Computed properties of Lu4AlNbO10 (Cc)

The starting structure is that of Lu2SiO5 (C2/c), with Si replaced by equal parts of Al and Nb in one ordered arrangement.

The DFT code relaxed the cell in PBE, with the DFT code's soft PAW datasets, plane waves to 420 eV, Gaussian smearing of 0.02 eV. That geometry also served for the hybrid HSE03. A copy was also relaxed with the machine-learned potential MACE-MPA-0.

Computing times, on virtual CPUs of a shared Intel Xeon (Granite Rapids) server
Method | k-points | One run
PBE | 3×3×3 | 2.6 min on 4 CPUs
r2SCAN+D3(BJ) | 3×3×3 | 2.7 min on 2 CPUs
HSE03 | 2×2×2 | 13 min on 4 CPUs
MACE-MPA-0 | n/a | under 1 s on 1 CPU
One run is the wall time to compute the 32-atom cell from scratch, at fixed geometry with those k-points, plus any analysis of its bands, orbitals and charges, which differs between methods.

data_Lu4AlNbO10
_symmetry_space_group_name_H-M 'Cc'
_symmetry_Int_Tables_number 9
_cell_length_a 14.858
_cell_length_b 6.854
_cell_length_c 10.637
_cell_angle_alpha 90
_cell_angle_beta 121.37
_cell_angle_gamma 90
loop_
_atom_site_label
_atom_site_fract_x
_atom_site_fract_y
_atom_site_fract_z
O1 0.4933 0.0843 0.1163
O2 0.0118 0.5985 0.3927
O3 0.1987 0.0907 0.9505
O4 0.2978 0.415 0.0627
O5 0.3041 0.1619 0.3056
O6 0.2014 0.6706 0.1929
O7 0.0792 0.0211 0.1402
O8 0.423 0.5467 0.3652
O9 0.1254 0.3056 0.3596
O10 0.3528 0.1947 0.6064
Al1 0.3161 0.6084 0.185
Nb1 0.1885 0.1 0.3224
Lu1 0.3688 0.1237 0.1567
Lu2 0.1462 0.6187 0.3494
Lu3 0.4492 0.7307 0.0035
Lu4 0.0436 0.2733 0.4909

Property | PBE | HSE03 | MACE-MPA-0
Band gap (eV) | 3.54 | 4.82 | n/a
Formation energy (eV/atom) | −3.194 | n/a | −3.452
Volume per atom (Å³) | 14.45 | n/a | 14.24
Bulk modulus (GPa) | n/a | n/a | 89

In PBE the gap is nearly direct; the valence edge is mainly O p.

At 0 K, MACE-MPA-0 finds no imaginary vibration in a supercell of 64 atoms.